Relaxed structures: BaPd2Ga

Films of BaPd2Ga with (10-10) faces were cut to different thicknesses. Each has the bulk's composition, and bare surfaces. Indices refer to the conventional cell of the ordered crystal (P63/mmc). The in-plane lattice was held at the bulk's, and all atoms relaxed.

BaPd2Ga (P63/mmc), relaxed in PBEsol:
{"group": "P6_3/mmc", "cell": {"a": 4.391, "c": 10.963}, "sites": [["Ba", "2c", "1/3", "2/3", 0.25], ["Ga", "2a", 0, 0, 0], ["Pd", "4f", "1/3", "2/3", 0.5453]]}

BaPd2Ga (P63/mmc), relaxed in r2SCAN+SOC:
{"group": "P6_3/mmc", "cell": {"a": 4.425, "c": 11.169}, "sites": [["Ba", "2c", "1/3", "2/3", 0.25], ["Ga", "2a", 0, 0, 0], ["Pd", "4f", "1/3", "2/3", 0.5438]]}

The (10-10) surface of BaPd2Ga (P63/mmc), 3.8 Å film, relaxed in r2SCAN:
8
Lattice="4.4255 0 0 0 11.1692 0 0 0 15.5344" pbc="T T F"
Ba 0 2.792 5.968
Pd 0 6.823 7.254
Pd 0 9.93 7.254
Ga 2.213 0 7.767
Ga 2.213 5.585 7.767
Pd 0 1.239 8.28
Pd 0 4.346 8.28
Ba 0 8.377 9.566

The (10-10) surface of BaPd2Ga (P63/mmc), 3.8 Å film, relaxed in PBEsol:
8
Lattice="4.3909 0 0 0 10.9632 0 0 0 15.5344" pbc="T T F"
Ba 0 2.741 5.907
Pd 0 6.743 7.306
Pd 0 9.702 7.306
Ga 2.195 0 7.767
Ga 2.195 5.482 7.767
Pd 0 1.261 8.228
Pd 0 4.221 8.228
Ba 0 8.222 9.628

The (10-10) surface of BaPd2Ga (P63/mmc), 3.8 Å film, relaxed in r2SCAN+SOC:
8
Lattice="4.4252 0 0 0 11.1688 0 0 0 15.5344" pbc="T T F"
Ba 0 2.792 5.971
Pd 0 6.822 7.251
Pd 0 9.931 7.251
Ga 2.213 0 7.767
Ga 2.213 5.584 7.767
Pd 0 1.237 8.283
Pd 0 4.347 8.283
Ba 0 8.377 9.564

The (10-10) surface of BaPd2Ga (P63/mmc), 7.6 Å film, relaxed in r2SCAN:
16
Lattice="4.4255 0 0 0 11.1692 0 0 0 19.336" pbc="T T F"
Ba 0 2.792 6.642
Pd 0 5.853 6.556
Pd 0 10.901 6.556
Ga 2.213 0.066 7.783
Ga 2.213 5.519 7.783
Ba 0 8.377 8.589
Pd 0 0.58 9.098
Pd 0 5.005 9.098
Pd 2.213 6.164 10.238
Pd 2.213 10.589 10.238
Ba 2.213 2.792 10.747
Ga 0 5.65 11.553
Ga 0 11.103 11.553
Ba 2.213 8.377 12.694
Pd 2.213 0.268 12.78
Pd 2.213 5.316 12.78

The (10-10) surface of BaPd2Ga (P63/mmc), 7.6 Å film, relaxed in PBEsol:
16
Lattice="4.3909 0 0 0 10.9632 0 0 0 19.336" pbc="T T F"
Ba 0 2.741 6.639
Pd 0 5.75 6.578
Pd 0 10.695 6.578
Ga 2.195 0.059 7.79
Ga 2.195 5.423 7.79
Ba 0 8.222 8.623
Pd 0 0.593 9.103
Pd 0 4.888 9.103
Pd 2.195 6.075 10.233
Pd 2.195 10.37 10.233
Ba 2.195 2.741 10.713
Ga 0 5.54 11.546
Ga 0 10.905 11.546
Ba 2.195 8.222 12.697
Pd 2.195 0.268 12.758
Pd 2.195 5.213 12.758

The (10-10) surface of BaPd2Ga (P63/mmc), 7.6 Å film, relaxed in r2SCAN+SOC:
16
Lattice="4.4252 0 0 0 11.1688 0 0 0 19.336" pbc="T T F"
Ba 0 2.792 6.643
Pd 0 5.853 6.556
Pd 0 10.901 6.556
Ga 2.213 0.067 7.783
Ga 2.213 5.518 7.783
Ba 0 8.377 8.59
Pd 0 0.578 9.098
Pd 0 5.006 9.098
Pd 2.213 6.162 10.238
Pd 2.213 10.591 10.238
Ba 2.213 2.792 10.746
Ga 0 5.651 11.553
Ga 0 11.102 11.553
Ba 2.213 8.377 12.693
Pd 2.213 0.268 12.78
Pd 2.213 5.316 12.78

The (10-10) surface of BaPd2Ga (P63/mmc), 11.4 Å film, relaxed in r2SCAN:
24
Lattice="4.4255 0 0 0 11.1692 0 0 0 23.1376" pbc="T T F"
Ba 0 2.792 6.482
Pd 0 5.849 6.584
Pd 0 10.905 6.584
Ga 2.213 0.109 7.776
Ga 2.213 5.476 7.776
Ba 0 8.377 8.64
Pd 0 0.571 9.106
Pd 0 5.014 9.106
Pd 2.213 6.104 10.284
Pd 2.213 10.65 10.284
Ba 2.213 2.792 10.435
Ga 0 0 11.569
Ga 0 5.585 11.569
Ba 2.213 8.377 12.703
Pd 2.213 0.519 12.854
Pd 2.213 5.065 12.854
Pd 0 6.155 14.032
Pd 0 10.598 14.032
Ba 0 2.792 14.498
Ga 2.213 5.693 15.361
Ga 2.213 11.061 15.361
Pd 0 0.264 16.553
Pd 0 5.32 16.553
Ba 0 8.377 16.656

The (10-10) surface of BaPd2Ga (P63/mmc), 11.4 Å film, relaxed in PBEsol:
24
Lattice="4.3909 0 0 0 10.9632 0 0 0 23.1376" pbc="T T F"
Ba 0 2.741 6.512
Pd 0 5.753 6.613
Pd 0 10.692 6.613
Ga 2.195 0.099 7.794
Ga 2.195 5.382 7.794
Ba 0 8.222 8.691
Pd 0 0.58 9.118
Pd 0 4.901 9.118
Pd 2.195 6.007 10.293
Pd 2.195 10.438 10.293
Ba 2.195 2.741 10.427
Ga 0 0 11.569
Ga 0 5.482 11.569
Ba 2.195 8.222 12.71
Pd 2.195 0.525 12.844
Pd 2.195 4.956 12.844
Pd 0 6.062 14.019
Pd 0 10.383 14.019
Ba 0 2.741 14.446
Ga 2.195 5.581 15.344
Ga 2.195 10.864 15.344
Pd 0 0.272 16.525
Pd 0 5.21 16.525
Ba 0 8.222 16.625

The (10-10) surface of BaPd2Ga (P63/mmc), 11.4 Å film, relaxed in r2SCAN+SOC:
24
Lattice="4.4252 0 0 0 11.1688 0 0 0 23.1376" pbc="T T F"
Ba 0 2.792 6.485
Pd 0 5.85 6.584
Pd 0 10.904 6.584
Ga 2.213 0.109 7.776
Ga 2.213 5.475 7.776
Ba 0 8.377 8.64
Pd 0 0.569 9.106
Pd 0 5.016 9.106
Pd 2.213 6.104 10.285
Pd 2.213 10.65 10.285
Ba 2.213 2.792 10.434
Ga 0 0 11.569
Ga 0 5.584 11.569
Ba 2.213 8.377 12.704
Pd 2.213 0.519 12.853
Pd 2.213 5.065 12.853
Pd 0 6.153 14.032
Pd 0 10.6 14.032
Ba 0 2.792 14.498
Ga 2.213 5.693 15.362
Ga 2.213 11.06 15.362
Pd 0 0.265 16.553
Pd 0 5.319 16.553
Ba 0 8.377 16.653
